Tetragonal Ru3PtPdSi5 from first principles

Ru3PtPdSi5 was built from Co3PtNiSi5 (P4mm; itself made from CoSi by substitution) by replacing Co by Ru, then replacing Ni by Pd.

The DFT code relaxed the cell in PBE, with the DFT code's soft PAW datasets, plane waves to 420 eV, Gaussian smearing of 0.1 eV. A copy was also relaxed with the machine-learned potential MACE-MPA-0 and r2SCAN.

Computing times, on virtual CPUs of a shared Intel Xeon (Granite Rapids) server
Method | k-points | One run
PBE | 10×10×2 | 90 s on 1 CPU
r2SCAN | 10×10×2 | 67 s on 1 CPU
MACE-MPA-0 | n/a | under 1 s on 1 CPU
One run is the wall time to compute the 10-atom cell from scratch, at fixed geometry with those k-points, plus any analysis of its bands, orbitals and charges, which differs between methods.

A machine-learned potential finds that this structure, once disturbed, distorts and gains at least 69 meV per atom. The density of states is a broadened average over interpolated bands, and can be 20% or more from the value at the Fermi level itself. The orbitals' densities at the program's own Fermi level add up to more than the PBE density of states. Two such values in three are over 10% too low, and some by half.

The crystal is tetragonal (P4mm). Its primitive cell in fractional coordinates:
a, b, c = 2.966, 2.966, 15.243 Å; α, β, γ = 90°, 90°, 90°
Si 0.5 0.5 0.0958
Si 0.5 0.5 0.2871
Si 0.5 0.5 0.4987
Si 0.5 0.5 0.7138
Si 0.5 0.5 0.9049
Ru 0 0 0.9999
Ru 0 0 0.1926
Ru 0 0 0.8071
Pd 0 0 0.6143
Pt 0 0 0.3857

Formation energy (eV/atom): PBE gives −0.451, MACE-MPA-0 gives −0.473, r2SCAN gives −0.432
Volume per atom (Å³): PBE gives 13.41, MACE-MPA-0 gives 13.36, r2SCAN gives 13.09
Density of states at E_F (states/eV per atom): PBE gives 0.26, r2SCAN gives 0.22

It has no band gap in PBE, and the states at the Fermi level are mainly Si p and Ru d.

At 0 K, MACE-MPA-0 finds it unstable, with imaginary vibration at the zone centre (down to 80i cm⁻¹).